BaLaNiO4 (I4mm)

This crystal was derived from BaLaFeO4 (I4mm) by replacing Fe by Ni.

The geometry is from r2SCAN (our DFT code, 500 eV cutoff) under symmetry constraints. Values from the hybrid HSE06 (our DFT code), PBEsol (our DFT code) and the machine-learned potential MACE-MPA-0 follow a separate relaxation.

Computing times, on virtual CPUs of a shared AMD EPYC server
Method | k-points | One run
r2SCAN (our DFT code) | 10×10×10 | 86 s on 1 CPU
PBEsol (our DFT code) | 10×10×10 | 50 s on 1 CPU
MGGAC (VASP) | 10×10×10 | not given
r2SCAN (our DFT code, second run) | 10×10×10 | 51 s on 1 CPU
HSE06 (our DFT code) | 8×8×8 | 63 s on 6 CPUs
MACE-MPA-0 | n/a | under 1 s on 1 CPU
PBEsol+DMFT (w2dynamics) | 10×10×10 | not given
One run is the wall time to compute the 7-atom cell from scratch, at fixed geometry with those k-points, plus any analysis of its bands, orbitals and charges, which differs between methods. DMFT's k-points and times are for primitive cells, which can have fewer atoms, and one run covers its bands and all the iterations of its loop.

The properties listed below are for a state with no moment on Ni. HSE06 tends to make a metal's bands too wide and its moments too large, so a GGA is often nearer to measurement. The density of states is a broadened average over interpolated bands, and can be 20% or more from the value at the Fermi level itself. A review of the runs doubts the band gap and density of states from HSE06 (our DFT code), as the run may have ended in a false, metastable or unconverged electronic or spin state.

data_BaLaNiO4
_symmetry_space_group_name_H-M 'I4mm'
_symmetry_Int_Tables_number 107
_cell_length_a 3.917
_cell_length_b 3.917
_cell_length_c 12.509
_cell_angle_alpha 90
_cell_angle_beta 90
_cell_angle_gamma 90
loop_
_atom_site_label
_atom_site_fract_x
_atom_site_fract_y
_atom_site_fract_z
O1 0 0 0.5209
O2 0 0 0.2024
O3 0 0.5 0.3441
Ni1 0 0 0.3554
Ba1 0 0 0.9975
La1 0 0 0.7189

At 0 K, r2SCAN finds no imaginary vibration at the zone centre.

Property | Method and value
Formation energy (eV/atom) | r2SCAN gives −2.557, HSE06 gives −2.341, PBEsol gives −2.383
Volume per atom (Å³) | r2SCAN gives 13.71, HSE06 gives 13.61, PBEsol gives 13.37, MACE-MPA-0 gives 14.38
Bulk modulus (GPa) | PBEsol gives 146, MACE-MPA-0 gives 99
Density of states at E_F (states/eV per atom) | r2SCAN gives 0.16, HSE06 gives 0.08, PBEsol gives 0.17
Shear modulus (GPa) | PBEsol gives 64, MACE-MPA-0 gives 49
Debye temperature from elasticity (K) | PBEsol gives 421, MACE-MPA-0 gives 371

It has no band gap in r2SCAN, and the states at the Fermi level are mainly Ni d and O p. It has none in HSE06 either. Dynamical mean-field theory (PBEsol+DMFT in w2dynamics; U = 8.9 eV and J = 0.93 eV on Ni d; a static U of 8 eV on O p; no 4f states) describes the paramagnet at 600 K. Such results depend on U and J, and some true Mott insulators stay metals. The paramagnet is a Fermi liquid. It has a mass enhancement of 2.5 and no large unscreened d moment.

A sample of this composition has been made, with a cell that fits I4/mmm (Schilling et al., 2008).